Relaxed structures from a DFT study of interstitial Ta in WSe2 (P63/mmc)

They can include metastable forms and reference structures, such as a clean host or a free molecule. Learned potentials proposed many of the starting structures, and made any amorphous part.

A periodic cell (Se36TaW18, charge +3, atomic moments summing to 1.6 μB), relaxed in r2SCAN+rVV10:
55
Lattice="9.9001 0 0 4.95 8.5737 0 0 0 13.1509" pbc="T T T"
Se 8.239 0.948 1.643
Se 1.637 0.948 1.659
Se 4.939 0.949 1.654
Se 3.284 3.8 1.666
Se 6.585 3.788 1.689
Se 9.896 3.796 1.66
Se 4.892 6.659 1.712
Se 8.28 6.669 1.71
Se 11.538 6.663 1.662
W 3.287 1.889 3.324
W 6.589 1.871 3.323
W 9.879 1.887 3.321
W 8.257 4.733 3.348
W 11.533 4.754 3.325
W 6.582 7.63 3.344
W 9.912 7.633 3.334
W 13.157 7.636 3.334
W 4.913 4.736 3.354
Se 1.637 0.946 4.992
Se 4.944 0.952 4.996
Se 8.234 0.95 4.998
Se 3.276 3.795 4.998
Se 6.591 3.79 4.993
Se 9.896 3.794 4.996
Se 4.925 6.669 4.992
Se 8.25 6.666 4.987
Se 11.539 6.665 4.999
Se 3.272 1.947 8.095
Se 6.577 1.927 8.092
Se 9.881 1.949 8.092
Se 4.918 4.791 8.102
Se 8.238 4.794 8.101
Se 11.528 4.8 8.093
Se 6.571 7.669 8.095
Se 9.881 7.66 8.092
Se 13.17 7.667 8.095
W 6.581 3.819 9.743
W 4.91 6.717 9.742
W 8.25 6.724 9.735
W 1.624 1.016 9.757
W 4.928 0.992 9.765
W 8.237 1.001 9.768
W 3.259 3.845 9.764
W 9.906 3.84 9.762
W 11.528 6.707 9.765
Se 3.273 1.939 11.426
Se 6.576 1.928 11.429
Se 9.879 1.944 11.439
Se 4.907 4.781 11.405
Se 8.249 4.783 11.401
Se 11.527 4.805 11.432
Se 6.579 7.677 11.403
Se 9.876 7.659 11.426
Se 13.174 7.663 11.425
Ta 6.585 5.788 13.136

A periodic cell (Se76TaW38, charge +3, atomic moments summing to 1.6 μB), relaxed in r2SCAN+rVV10:
115
Lattice="-11.5501 -8.5737 0 -13.2001 5.7158 0 -6.6001 0 -13.1509" pbc="T T T"
Ta -18.149 -2.847 -13.143
Se -16.488 -7.67 -11.495
Se -24.741 -4.779 -11.494
Se -21.455 -4.793 -11.49
Se -18.144 -4.818 -11.455
Se -14.838 -4.795 -11.488
Se -26.406 -1.931 -11.493
Se -23.124 -1.925 -11.494
Se -19.842 -1.916 -11.451
Se -13.173 -1.927 -11.494
Se -9.896 -1.929 -11.498
Se -24.755 0.932 -11.492
Se -21.462 0.948 -11.498
Se -18.145 0.935 -11.493
Se -14.829 0.948 -11.497
Se -11.538 0.931 -11.494
Se -8.255 0.907 -11.497
Se -19.796 3.777 -11.495
Se -16.49 3.777 -11.495
Se -16.453 -1.92 -11.449
W -18.146 -6.735 -9.824
W -14.853 -6.695 -9.825
W -19.821 -3.852 -9.8
W -16.471 -3.853 -9.797
W -26.396 -3.835 -9.83
W -23.093 -3.827 -9.825
W -13.2 -3.829 -9.824
W -24.759 -0.974 -9.828
W -18.146 -0.952 -9.808
W -11.537 -0.975 -9.83
W -8.247 -0.984 -9.831
W -21.487 -0.949 -9.822
W -14.804 -0.95 -9.821
W -23.101 1.888 -9.83
W -19.799 1.873 -9.829
W -16.489 1.874 -9.828
W -13.188 1.89 -9.831
W -9.888 1.882 -9.827
W -18.141 4.726 -9.832
Se -16.499 -7.664 -8.16
Se -18.147 -4.81 -8.16
Se -11.55 -4.784 -8.164
Se -26.404 -1.933 -8.163
Se -23.111 -1.92 -8.158
Se -19.815 -1.92 -8.166
Se -16.479 -1.919 -8.165
Se -13.183 -1.921 -8.156
Se -9.895 -1.928 -8.163
Se -21.459 0.938 -8.158
Se -18.145 0.93 -8.155
Se -14.83 0.939 -8.157
Se -11.54 0.931 -8.167
Se -8.244 0.913 -8.158
Se -19.795 3.778 -8.168
Se -16.492 3.779 -8.166
Se -13.194 3.792 -8.165
Se -21.455 -4.793 -8.148
Se -14.839 -4.795 -8.148
Se -18.16 -6.658 -4.97
Se -14.871 -6.664 -4.977
Se -11.556 -6.658 -4.983
Se -23.106 -3.789 -4.97
Se -19.805 -3.797 -4.974
Se -16.518 -3.805 -4.98
Se -13.221 -3.808 -4.974
Se -9.886 -3.808 -4.973
Se -21.441 -0.946 -4.978
Se -18.15 -0.942 -4.973
Se -14.862 -0.932 -4.991
Se -11.553 -0.917 -4.976
Se -8.246 -0.935 -4.989
Se -4.957 -0.945 -4.972
Se -19.79 1.91 -4.979
Se -16.498 1.922 -4.973
Se -13.203 1.939 -4.979
Se -9.905 1.935 -4.982
Se -14.86 4.784 -4.972
W -13.211 -7.601 -3.309
W -18.163 -4.751 -3.307
W -14.896 -4.773 -3.316
W -11.555 -4.775 -3.33
W -8.214 -4.773 -3.315
W -21.453 -4.742 -3.307
W -23.102 -1.884 -3.309
W -19.799 -1.898 -3.307
W -16.501 -1.897 -3.313
W -13.231 -1.877 -3.341
W -9.879 -1.879 -3.337
W -6.608 -1.9 -3.311
W -18.143 0.963 -3.308
W -14.847 0.968 -3.313
W -11.554 1.014 -3.316
W -8.264 0.966 -3.311
W -4.964 0.957 -3.306
W -16.505 3.824 -3.308
W -13.21 3.836 -3.307
Se -13.24 -3.809 -1.688
Se -9.866 -3.813 -1.686
Se -11.557 -0.904 -1.694
Se -14.872 -6.673 -1.641
Se -11.555 -6.663 -1.644
Se -23.105 -3.787 -1.643
Se -19.805 -3.796 -1.639
Se -16.527 -3.799 -1.642
Se -6.577 -3.801 -1.643
Se -21.439 -0.956 -1.64
Se -18.146 -0.943 -1.644
Se -14.862 -0.932 -1.649
Se -8.246 -0.934 -1.648
Se -4.959 -0.948 -1.643
Se -16.494 1.92 -1.644
Se -13.213 1.944 -1.643
Se -9.896 1.941 -1.641
Se -6.613 1.915 -1.643
Se -14.861 4.786 -1.643

A periodic cell (Se36TaW18, charge +3, atomic moments summing to 1.5 μB), relaxed in r2SCAN+rVV10:
55
Lattice="9.9001 0 0 4.95 8.5737 0 0 0 13.1509" pbc="T T T"
Se 1.645 0.945 1.707
Se 4.935 0.94 1.712
Se 8.249 0.932 1.719
Se 3.285 3.822 1.701
Se 6.59 3.796 1.72
Se 9.9 3.814 1.709
Se 4.931 6.665 1.719
Se 8.246 6.667 1.717
Se 11.525 6.692 2.031
W 3.294 1.905 3.365
W 6.587 1.869 3.375
W 9.885 1.899 3.369
W 11.537 4.671 3.448
W 4.921 4.759 3.373
W 8.25 4.757 3.371
W 6.587 7.599 3.371
W 9.795 7.661 3.458
W 13.264 7.651 3.458
Se 1.646 0.947 5.019
Se 6.591 3.795 5.011
Se 4.93 0.987 5.07
Se 8.256 0.979 5.067
Se 3.316 3.784 5.064
Se 9.867 3.781 5.062
Se 4.977 6.647 5.068
Se 8.201 6.642 5.071
Se 11.534 6.663 5.073
Se 3.321 1.825 8.064
Se 9.919 1.834 8.064
Se 6.61 1.859 8.059
Se 4.986 4.698 8.051
Se 8.239 4.699 8.057
Se 11.569 4.677 8.065
Se 6.626 7.565 8.082
Se 9.909 7.563 8.077
Se 13.23 7.566 8.068
W 1.676 0.9 9.75
W 4.988 0.922 9.735
W 8.25 0.929 9.725
W 3.377 3.724 9.712
W 9.867 3.737 9.713
W 4.994 6.579 9.73
W 8.261 6.579 9.74
W 11.575 6.604 9.69
W 6.615 3.753 9.754
Se 11.569 4.569 11.296
Se 13.286 7.6 11.342
Se 3.327 1.837 11.415
Se 9.904 1.844 11.399
Se 6.616 1.851 11.42
Se 4.967 4.694 11.415
Se 8.258 4.69 11.415
Se 6.619 7.553 11.402
Se 9.866 7.588 11.37
Ta 11.605 6.508 12.759

A periodic cell (Se76TaW38, charge -1, atomic moments summing to 1.6 μB), relaxed in r2SCAN+rVV10:
115
Lattice="-11.5501 -8.5737 0 -13.2001 5.7158 0 -6.6001 0 -13.1509" pbc="T T T"
Se -16.646 -7.715 -11.753
Se -24.629 -4.875 -11.804
Se -14.87 -4.617 -11.806
Se -16.637 3.692 -11.768
Se -21.463 -4.802 -11.667
Se -18.188 -4.772 -11.683
Se -9.93 -1.951 -11.676
Se -19.839 -1.948 -11.686
Se -16.548 -1.879 -11.7
Se -13.21 -1.928 -11.664
Se -21.492 0.907 -11.673
Se -18.205 0.9 -11.688
Se -14.866 0.905 -11.691
Se -11.539 0.874 -11.694
Se -8.301 0.914 -11.683
Se -19.872 3.75 -11.683
Se -23.194 -1.931 -11.613
Se -24.8 0.852 -11.608
Se -26.542 -2.001 -11.418
W -15.209 -6.445 -10.174
W -26.396 -4.256 -10.174
W -18.207 -6.704 -10.044
W -23.117 -3.877 -10.007
W -19.828 -3.841 -10.009
W -16.53 -3.762 -10.045
W -13.249 -3.825 -10.004
W -21.458 -1.001 -10.017
W -18.197 -0.986 -10.015
W -14.887 -0.979 -10.02
W -11.56 -0.992 -10.001
W -8.287 -0.992 -10.007
W -16.552 1.848 -10.047
W -13.167 1.832 -10.047
W -23.127 1.884 -10.008
W -19.839 1.863 -10.009
W -9.933 1.854 -10.009
W -18.24 4.673 -10.011
W -24.788 -0.997 -9.864
Ta -27.283 -2.425 -8.645
Se -18.166 -4.777 -8.37
Se -14.926 -4.744 -8.352
Se -18.182 0.908 -8.35
Se -14.864 0.92 -8.376
Se -13.213 3.712 -8.363
Se -16.608 -7.687 -8.306
Se -21.465 -4.815 -8.342
Se -11.565 -4.699 -8.331
Se -23.022 -1.983 -8.34
Se -19.82 -1.944 -8.338
Se -16.539 -1.906 -8.344
Se -13.237 -1.921 -8.345
Se -9.92 -1.938 -8.33
Se -21.479 0.906 -8.345
Se -11.566 0.901 -8.334
Se -8.282 0.925 -8.348
Se -16.588 3.716 -8.3
Se -19.865 3.751 -8.332
Se -25.652 -1.543 -7.29
Se -18.134 -6.658 -5.015
Se -14.821 -6.661 -4.965
Se -23.1 -3.771 -4.96
Se -19.801 -3.799 -4.999
Se -16.483 -3.811 -5.004
Se -13.174 -3.82 -4.964
Se -9.904 -3.812 -4.955
Se -18.156 -0.952 -5.013
Se -11.549 -0.955 -5.005
Se -8.25 -0.952 -5.02
Se -21.46 -0.95 -4.952
Se -14.842 -0.949 -5.016
Se -4.936 -0.941 -5.008
Se -19.813 1.901 -5.001
Se -16.497 1.919 -5.014
Se -13.198 1.931 -5.007
Se -9.9 1.923 -5.017
Se -14.836 4.791 -4.96
Se -11.465 -6.607 -4.777
W -16.497 -1.895 -3.352
W -6.594 -1.895 -3.352
W -18.143 0.956 -3.35
W -14.849 0.961 -3.353
W -11.547 0.961 -3.353
W -8.243 0.958 -3.363
W -13.192 -7.608 -3.267
W -21.443 -4.76 -3.33
W -18.144 -4.754 -3.344
W -14.844 -4.752 -3.312
W -8.24 -4.753 -3.299
W -19.787 -1.898 -3.323
W -13.202 -1.894 -3.332
W -9.888 -1.888 -3.331
W -4.943 0.963 -3.335
W -16.495 3.815 -3.332
W -13.193 3.818 -3.312
W -11.536 -4.701 -3.225
W -23.049 -1.909 -3.222
Se -19.787 -3.811 -1.669
Se -16.507 -3.79 -1.679
Se -6.569 -3.789 -1.677
Se -18.134 -0.944 -1.677
Se -14.858 -0.936 -1.684
Se -11.549 -0.932 -1.682
Se -8.233 -0.932 -1.687
Se -4.952 -0.949 -1.681
Se -16.498 1.902 -1.683
Se -13.199 1.895 -1.68
Se -9.891 1.893 -1.691
Se -6.605 1.908 -1.69
Se -14.868 -6.656 -1.641
Se -11.539 -6.647 -1.579
Se -23.085 -3.849 -1.628
Se -13.231 -3.767 -1.625
Se -9.862 -3.756 -1.62
Se -21.391 -0.935 -1.609
Se -14.854 4.75 -1.643

A periodic cell (Se76TaW38, charge +4, atomic moments summing to 0.8 μB), relaxed in r2SCAN+rVV10:
115
Lattice="-11.5501 -8.5737 0 -13.2001 5.7158 0 -6.6001 0 -13.1509" pbc="T T T"
Se -9.896 -1.881 -11.557
Se -16.487 -7.605 -11.536
Se -24.737 -4.756 -11.528
Se -21.452 -4.759 -11.53
Se -18.155 -4.749 -11.534
Se -14.86 -4.747 -11.538
Se -26.385 -1.89 -11.523
Se -23.096 -1.901 -11.496
Se -19.805 -1.891 -11.525
Se -16.505 -1.892 -11.533
Se -13.21 -1.896 -11.542
Se -24.761 0.962 -11.518
Se -21.432 0.962 -11.519
Se -18.136 0.969 -11.536
Se -14.844 0.965 -11.537
Se -11.547 0.963 -11.538
Se -8.241 0.964 -11.541
Se -19.779 3.82 -11.54
Se -16.482 3.824 -11.53
W -18.144 -6.657 -9.875
W -14.844 -6.647 -9.866
W -26.385 -3.801 -9.86
W -23.095 -3.834 -9.852
W -19.805 -3.803 -9.863
W -16.507 -3.797 -9.868
W -13.235 -3.783 -9.869
W -18.149 -0.933 -9.865
W -14.853 -0.936 -9.872
W -11.55 -0.944 -9.88
W -8.24 -0.943 -9.881
W -19.76 1.932 -9.868
W -16.488 1.917 -9.868
W -13.196 1.909 -9.868
W -9.893 1.905 -9.871
W -23.095 1.954 -9.896
W -18.135 4.782 -9.871
W -24.761 -0.948 -9.846
W -21.429 -0.949 -9.849
Se -16.496 -7.604 -8.209
Se -21.434 -4.784 -8.196
Se -18.151 -4.758 -8.206
Se -14.871 -4.747 -8.2
Se -11.557 -4.695 -8.219
Se -26.416 -1.901 -8.193
Se -23.093 -1.932 -8.175
Se -19.776 -1.904 -8.194
Se -16.498 -1.891 -8.206
Se -13.209 -1.873 -8.209
Se -9.894 -1.867 -8.216
Se -21.437 1.015 -8.216
Se -18.123 0.968 -8.199
Se -14.845 0.961 -8.204
Se -11.545 0.954 -8.209
Se -8.237 0.957 -8.213
Se -19.78 3.844 -8.21
Se -16.492 3.822 -8.204
Se -13.206 3.794 -8.193
Ta -23.106 0.045 -6.484
Se -13.231 -3.808 -4.964
Se -9.901 -3.682 -4.977
Se -19.773 1.906 -4.963
Se -18.151 -6.675 -4.933
Se -14.881 -6.688 -4.947
Se -23.102 -3.861 -4.931
Se -19.783 -3.855 -4.931
Se -16.503 -3.824 -4.939
Se -24.787 -1.063 -4.933
Se -21.416 -1.06 -4.934
Se -18.122 -0.973 -4.947
Se -14.849 -0.954 -4.94
Se -4.952 -0.962 -4.939
Se -11.571 -0.911 -4.949
Se -8.232 -0.914 -4.95
Se -16.499 1.888 -4.936
Se -13.211 1.903 -4.927
Se -9.901 1.907 -4.927
Se -14.873 4.717 -4.932
W -13.246 -7.658 -3.275
W -21.447 -4.772 -3.257
W -18.14 -4.78 -3.264
W -14.849 -4.783 -3.286
W -11.556 -4.775 -3.338
W -8.247 -4.774 -3.336
W -23.101 -1.966 -3.254
W -19.757 -1.941 -3.274
W -16.489 -1.919 -3.276
W -13.194 -1.91 -3.287
W -9.902 -1.854 -3.288
W -6.611 -1.912 -3.287
W -18.153 0.93 -3.285
W -14.855 0.941 -3.266
W -4.959 0.941 -3.271
W -11.556 0.959 -3.265
W -8.248 0.956 -3.266
W -16.515 3.788 -3.268
W -13.208 3.8 -3.258
Se -9.902 -3.82 -1.673
Se -14.859 -6.681 -1.606
Se -11.561 -6.673 -1.64
Se -23.103 -3.832 -1.583
Se -19.785 -3.82 -1.595
Se -16.483 -3.823 -1.608
Se -13.175 -3.835 -1.643
Se -6.627 -3.836 -1.642
Se -21.441 -0.957 -1.639
Se -18.137 -0.967 -1.607
Se -14.84 -0.971 -1.609
Se -11.553 -0.955 -1.608
Se -8.253 -0.957 -1.608
Se -4.967 -0.97 -1.61
Se -16.516 1.884 -1.605
Se -13.211 1.896 -1.596
Se -9.9 1.898 -1.595
Se -6.598 1.895 -1.597
Se -14.871 4.75 -1.598

A periodic cell (Se36TaW18, charge +4, atomic moments summing to 0.8 μB), relaxed in r2SCAN+rVV10:
55
Lattice="9.9001 0 0 4.95 8.5737 0 0 0 13.1509" pbc="T T T"
Se 8.271 0.958 1.646
Se 3.316 3.798 1.648
Se 6.624 3.8 1.639
Se 9.905 3.793 1.647
Se 11.582 6.65 1.63
Se 1.662 0.947 1.673
Se 4.97 0.952 1.658
Se 8.26 6.647 1.661
Se 4.981 6.666 1.651
W 3.31 1.915 3.318
W 6.63 1.91 3.312
W 9.895 1.904 3.325
W 4.974 4.745 3.311
W 8.258 4.716 3.318
W 11.552 4.744 3.311
W 6.6 7.601 3.328
W 9.945 7.584 3.284
W 13.214 7.613 3.306
Se 5 0.927 4.951
Se 8.262 0.941 4.976
Se 1.651 0.969 4.998
Se 3.318 3.822 4.975
Se 6.61 3.801 4.986
Se 9.92 3.802 4.995
Se 8.309 6.624 4.959
Se 4.954 6.652 4.974
Se 11.586 6.65 4.968
Ta 8.306 8.531 6.682
Se 6.643 1.912 8.262
Se 9.903 1.915 8.271
Se 3.266 1.951 8.281
Se 8.274 4.74 8.258
Se 4.98 4.758 8.255
Se 11.579 4.751 8.25
Se 6.552 7.647 8.295
Se 10.015 7.561 8.253
Se 13.239 7.617 8.271
W 8.281 0.95 9.936
W 4.987 0.959 9.899
W 3.339 3.841 9.929
W 6.62 3.818 9.925
W 9.938 3.819 9.929
W 4.963 6.643 9.938
W 11.619 6.646 9.933
W 8.284 6.662 9.899
W 1.642 0.983 9.961
Se 3.337 1.905 11.583
Se 6.605 1.894 11.583
Se 9.907 1.918 11.614
Se 4.976 4.753 11.609
Se 8.276 4.781 11.58
Se 11.587 4.756 11.606
Se 6.632 7.612 11.582
Se 9.93 7.616 11.562
Se 13.231 7.609 11.608

A periodic cell (Se76TaW38, charge +4, atomic moments summing to 0.8 μB), relaxed in r2SCAN+rVV10:
115
Lattice="-11.5501 -8.5737 0 -13.2001 5.7158 0 -6.6001 0 -13.1509" pbc="T T T"
Se -24.74 -4.775 -11.56
Se -16.507 -7.625 -11.492
Se -21.451 -4.766 -11.542
Se -18.159 -4.775 -11.531
Se -14.853 -4.783 -11.525
Se -26.395 -1.898 -11.52
Se -23.095 -1.896 -11.546
Se -19.8 -1.911 -11.542
Se -16.503 -1.925 -11.535
Se -13.199 -1.921 -11.539
Se -9.89 -1.902 -11.536
Se -18.152 0.936 -11.539
Se -14.86 0.931 -11.544
Se -11.552 0.943 -11.546
Se -24.738 0.956 -11.542
Se -21.442 0.957 -11.536
Se -8.252 0.956 -11.531
Se -19.789 3.815 -11.521
Se -16.51 3.793 -11.515
W -18.183 -6.656 -9.852
W -26.365 -3.835 -9.897
W -23.1 -3.81 -9.883
W -19.808 -3.81 -9.871
W -16.507 -3.825 -9.863
W -13.192 -3.823 -9.869
W -21.442 -0.954 -9.876
W -18.153 -0.966 -9.871
W -14.849 -0.973 -9.875
W -11.549 -0.958 -9.878
W -24.716 -0.932 -9.872
W -8.248 -0.947 -9.862
W -23.092 1.91 -9.871
W -19.79 1.898 -9.865
W -16.505 1.856 -9.87
W -13.205 1.895 -9.886
W -9.912 1.905 -9.874
W -14.846 -6.658 -9.846
W -18.163 4.748 -9.84
Se -16.538 -7.599 -8.172
Se -21.459 -4.762 -8.212
Se -18.171 -4.743 -8.195
Se -14.845 -4.745 -8.195
Se -11.531 -4.747 -8.202
Se -26.34 -1.926 -8.219
Se -23.073 -1.908 -8.212
Se -19.803 -1.909 -8.207
Se -16.502 -1.915 -8.206
Se -13.194 -1.913 -8.212
Se -9.903 -1.902 -8.207
Se -21.447 0.948 -8.208
Se -18.159 0.921 -8.199
Se -14.837 0.919 -8.212
Se -11.561 0.944 -8.216
Se -8.287 0.954 -8.196
Se -19.82 3.792 -8.192
Se -16.452 3.76 -8.217
Se -13.175 3.789 -8.219
Ta -16.471 5.689 -6.507
Se -11.527 -6.641 -4.957
Se -16.509 1.882 -4.956
Se -14.748 4.712 -4.969
Se -18.186 -6.639 -4.924
Se -14.918 -6.589 -4.932
Se -23.049 -3.811 -4.944
Se -19.79 -3.799 -4.921
Se -16.521 -3.767 -4.928
Se -13.194 -3.772 -4.943
Se -9.905 -3.8 -4.934
Se -21.447 -0.952 -4.934
Se -18.161 -0.944 -4.931
Se -14.852 -0.943 -4.935
Se -11.55 -0.947 -4.929
Se -8.29 -0.945 -4.926
Se -5.053 -0.923 -4.925
Se -19.826 1.89 -4.941
Se -13.172 1.875 -4.946
Se -9.892 1.907 -4.923
W -13.199 -7.604 -3.327
W -21.437 -4.76 -3.26
W -11.562 -4.752 -3.28
W -8.261 -4.765 -3.27
W -18.147 -4.749 -3.252
W -14.851 -4.706 -3.272
W -23.104 -1.908 -3.281
W -19.803 -1.895 -3.26
W -16.506 -1.879 -3.264
W -13.201 -1.889 -3.267
W -9.913 -1.903 -3.26
W -6.646 -1.924 -3.268
W -18.162 0.968 -3.278
W -14.845 0.968 -3.281
W -11.543 0.952 -3.262
W -8.253 0.955 -3.252
W -16.509 3.814 -3.326
W -13.151 3.791 -3.285
W -4.994 0.987 -3.247
Se -14.85 4.772 -1.666
Se -14.842 -6.652 -1.633
Se -11.575 -6.675 -1.634
Se -23.096 -3.806 -1.604
Se -19.797 -3.796 -1.589
Se -16.492 -3.783 -1.593
Se -13.201 -3.793 -1.602
Se -9.913 -3.816 -1.603
Se -6.613 -3.812 -1.6
Se -21.465 -0.952 -1.604
Se -8.259 -0.96 -1.59
Se -4.954 -0.955 -1.631
Se -18.154 -0.928 -1.601
Se -14.852 -0.927 -1.605
Se -11.554 -0.948 -1.593
Se -16.502 1.943 -1.634
Se -13.196 1.914 -1.605
Se -9.901 1.91 -1.591
Se -6.612 1.921 -1.578

A periodic cell (Se36TaW18, charge +3, net moment 2 μB), relaxed in HSE06:
55
Lattice="9.9001 0 0 4.95 8.5737 0 0 0 13.1509" pbc="T T T"
Ta 14.841 8.569 0.002
Se 1.654 0.957 1.745
Se 4.943 0.954 1.672
Se 8.242 1.02 1.697
Se 3.293 3.811 1.668
Se 6.603 3.816 1.667
Se 9.898 3.826 1.687
Se 5.001 6.636 1.702
Se 8.258 6.667 1.69
Se 11.539 6.668 1.676
W 3.318 1.92 3.331
W 6.569 1.915 3.327
W 4.939 4.732 3.325
W 8.242 4.76 3.339
W 11.552 4.76 3.331
W 9.897 7.628 3.333
W 13.19 7.62 3.308
W 9.892 1.94 3.369
W 6.624 7.6 3.373
Se 1.664 0.966 4.994
Se 4.95 0.962 4.993
Se 8.234 0.954 4.976
Se 3.302 3.813 4.992
Se 6.587 3.806 4.989
Se 9.901 3.834 5.003
Se 4.936 6.659 4.976
Se 8.269 6.662 5.006
Se 11.567 6.682 4.973
Se 6.581 1.912 8.138
Se 4.949 4.74 8.142
Se 3.285 1.893 8.169
Se 9.914 1.916 8.167
Se 8.263 4.768 8.157
Se 11.546 4.76 8.152
Se 6.616 7.619 8.168
Se 9.898 7.611 8.152
Se 13.185 7.607 8.151
W 4.954 0.946 9.811
W 1.661 0.955 9.832
W 8.227 0.974 9.771
W 3.298 3.815 9.813
W 6.608 3.813 9.806
W 9.91 3.84 9.82
W 4.959 6.634 9.775
W 8.279 6.66 9.819
W 11.53 6.653 9.813
Se 9.853 1.932 11.443
Se 6.605 7.561 11.449
Se 13.196 7.617 11.396
Se 3.311 1.906 11.467
Se 6.592 1.906 11.454
Se 4.952 4.748 11.457
Se 8.247 4.757 11.478
Se 11.557 4.762 11.477
Se 9.906 7.62 11.473

A periodic cell (Se36TaW18, charge +2, net moment 3 μB), relaxed in HSE06:
55
Lattice="9.9001 0 0 4.95 8.5737 0 0 0 13.1509" pbc="T T T"
Se 4.952 0.956 1.707
Se 3.3 3.819 1.705
Se 6.609 3.821 1.698
Se 9.901 3.814 1.722
Se 8.25 6.675 1.722
Se 11.553 6.676 1.727
Se 1.64 0.95 1.783
Se 8.26 0.953 1.775
Se 4.95 6.684 1.778
W 3.318 1.919 3.359
W 6.579 1.92 3.358
W 9.893 1.936 3.417
W 4.95 4.741 3.358
W 8.248 4.764 3.368
W 11.548 4.762 3.369
W 6.622 7.603 3.418
W 9.895 7.624 3.369
W 13.173 7.609 3.419
Se 1.673 0.97 5.033
Se 4.955 0.966 5.019
Se 8.23 0.97 5.038
Se 3.309 3.814 5.019
Se 6.597 3.812 5.018
Se 9.902 3.838 5.038
Se 4.95 6.649 5.038
Se 8.273 6.661 5.04
Se 11.53 6.661 5.039
Se 3.319 1.912 8.105
Se 6.577 1.913 8.104
Se 9.9 1.925 8.106
Se 4.947 4.735 8.106
Se 8.253 4.761 8.126
Se 11.54 4.76 8.126
Se 6.62 7.604 8.107
Se 9.895 7.607 8.125
Se 13.177 7.604 8.111
W 1.677 0.965 9.726
W 8.228 0.971 9.726
W 4.957 6.638 9.727
W 4.954 0.949 9.775
W 3.302 3.812 9.775
W 6.602 3.81 9.776
W 9.9 3.833 9.786
W 8.27 6.653 9.786
W 11.531 6.654 9.785
Se 3.296 1.898 11.418
Se 6.599 1.899 11.422
Se 9.899 1.889 11.367
Se 4.948 4.759 11.423
Se 8.241 4.753 11.447
Se 11.55 4.755 11.439
Se 6.59 7.621 11.37
Se 9.897 7.617 11.438
Se 13.21 7.624 11.36
Ta 9.898 -0.001 13.148

A periodic cell (Se36TaW18, charge +1, net moment 4 μB), relaxed in HSE06:
55
Lattice="9.9001 0 0 4.95 8.5737 0 0 0 13.1509" pbc="T T T"
Se 4.961 0.965 1.719
Se 3.311 3.819 1.717
Se 6.601 3.815 1.717
Se 9.901 3.812 1.726
Se 8.249 6.675 1.726
Se 11.553 6.675 1.732
Se 1.647 0.952 1.788
Se 8.249 0.953 1.773
Se 4.948 6.678 1.777
W 3.321 1.92 3.373
W 6.586 1.919 3.39
W 9.887 1.927 3.416
W 4.95 4.748 3.386
W 8.245 4.764 3.373
W 11.55 4.754 3.371
W 6.616 7.603 3.42
W 9.889 7.628 3.374
W 13.18 7.616 3.421
Se 1.669 0.969 5.037
Se 4.952 0.963 5.03
Se 3.306 3.814 5.03
Se 6.597 3.816 5.033
Se 9.902 3.835 5.036
Se 8.271 6.662 5.041
Se 11.529 6.66 5.035
Se 8.239 0.966 5.056
Se 4.951 6.66 5.052
Se 3.321 1.914 8.109
Se 6.579 1.912 8.103
Se 9.898 1.914 8.092
Se 4.947 4.739 8.108
Se 8.252 4.757 8.111
Se 11.543 4.759 8.114
Se 6.611 7.607 8.088
Se 9.897 7.611 8.114
Se 13.181 7.605 8.107
W 1.669 0.958 9.723
W 8.233 0.971 9.724
W 4.962 6.647 9.728
W 4.96 0.946 9.77
W 3.3 3.82 9.773
W 6.604 3.809 9.771
W 9.9 3.825 9.758
W 8.263 6.655 9.754
W 11.529 6.653 9.771
Se 3.296 1.899 11.412
Se 6.6 1.898 11.418
Se 9.902 1.896 11.367
Se 4.949 4.761 11.418
Se 8.249 4.759 11.427
Se 11.539 4.755 11.427
Se 6.601 7.621 11.371
Se 9.888 7.609 11.425
Se 13.203 7.621 11.357
Ta -0.001 0 13.148

A periodic cell (Se36TaW18, net moment 1 μB), relaxed in HSE06:
55
Lattice="9.9001 0 0 4.95 8.5737 0 0 0 13.1509" pbc="T T T"
Se 2.545 1.484 0.672
Ta 0.76 0.436 1.656
Se 8.137 0.897 1.713
Se 4.84 6.602 1.711
Se 5.034 0.929 1.825
Se 6.588 3.81 1.833
Se 9.852 3.77 1.836
Se 3.319 3.902 1.834
Se 11.492 6.639 1.766
Se 8.186 6.656 1.836
W 3.187 1.841 3.322
W 11.504 4.762 3.437
W 9.876 7.589 3.436
W 13.128 7.582 3.436
W 6.599 1.909 3.5
W 8.219 4.748 3.494
W 4.952 4.764 3.505
W 9.728 1.913 3.566
W 6.514 7.467 3.568
Se 4.854 0.955 5.041
Se 3.251 3.729 5.041
Se 1.594 0.925 5.066
Se 11.505 6.646 5.1
Se 8.156 0.881 5.165
Se 6.571 3.796 5.151
Se 9.899 3.86 5.157
Se 4.834 6.63 5.169
Se 8.291 6.649 5.156
Se 3.288 1.898 8.089
Se 6.612 1.908 8.114
Se 9.871 1.896 8.128
Se 4.958 4.773 8.115
Se 11.505 4.766 8.116
Se 6.578 7.601 8.127
Se 9.881 7.58 8.115
Se 8.235 4.755 8.153
Se 13.172 7.606 8.156
W 1.629 0.941 9.748
W 4.98 0.924 9.718
W 3.289 3.853 9.718
W 8.237 0.95 9.787
W 6.585 3.804 9.785
W 9.893 3.799 9.788
W 4.941 6.663 9.787
W 8.236 6.672 9.788
W 11.519 6.653 9.791
Se 3.341 1.926 11.246
Se 6.573 1.888 11.427
Se 9.888 1.881 11.431
Se 4.922 4.749 11.426
Se 11.544 4.741 11.433
Se 8.231 4.752 11.438
Se 6.575 7.625 11.43
Se 9.879 7.626 11.433
Se 13.174 7.606 11.438
